Computed properties of YAu2Ga2 (P4/nmm)

The starting structure is a calculated one from the Open Quantum Materials Database.

Method
r2SCAN: meta-GGA DFT (our DFT code), gave the structure
PBEsol: plane-wave DFT (our DFT code), relaxed for itself
PET-MAD-S 1.6: machine-learned potential, relaxed for itself

Computing times, on virtual CPUs of a shared AMD EPYC server
Method | k-points | One run
r2SCAN (our DFT code) | 8×8×3 | 53 s on 1 CPU
r2SCAN (VASP) | 8×8×3 | not given
PBEsol (our DFT code) | 8×8×3 | 33 s on 1 CPU
r2SCAN+SOC (our DFT code) | 8×8×3 | 2.2 min on 2 CPUs
MS1 (VASP) | 8×8×3 | not given
HISS (our DFT code) | 8×8×3 | 50 s on 8 CPUs
HSE06 (our DFT code) | 8×8×3 | 52 s on 8 CPUs
PET-MAD-S 1.6 | n/a | under 1 s on 1 CPU
One run is the wall time to compute the 10-atom cell from scratch, at fixed geometry with those k-points, plus any analysis of its bands, orbitals and charges, which differs between methods.

The density of states is a broadened average over interpolated bands, and can be 20% or more from the value at the Fermi level itself.

Properties
Formation energy (eV/atom): r2SCAN gives −0.673, PBEsol gives −0.648, PET-MAD-S 1.6 gives −0.686
Volume per atom (Å³): r2SCAN gives 19.56, PBEsol gives 19.20, PET-MAD-S 1.6 gives 19.50
Bulk modulus (GPa): PBEsol gives 113, PET-MAD-S 1.6 gives 106
Density of states at E_F (states/eV per atom): r2SCAN gives 0.43, PBEsol gives 0.48
Highest phonon at Γ (cm⁻¹): PBEsol gives 245, PET-MAD-S 1.6 gives 237

It has no band gap in r2SCAN. It has none in HISS or HSE06 either.

Stability
At 0 K, PBEsol finds no imaginary vibration at the zone centre.

Structure
{"space_group": "P4/nmm (No. 129, origin choice 1)", "abc_angstrom": [4.287, 4.287, 10.643], "angles": [90, 90, 90], "sites": [["Ga", "2b", 0, 0, 0.5], ["Ga", "2c", 0, 0.5, 0.135], ["Y", "2c", 0.5, 0, 0.2478], ["Au", "2a", 0, 0, 0], ["Au", "2c", 0, 0.5, 0.3658]]}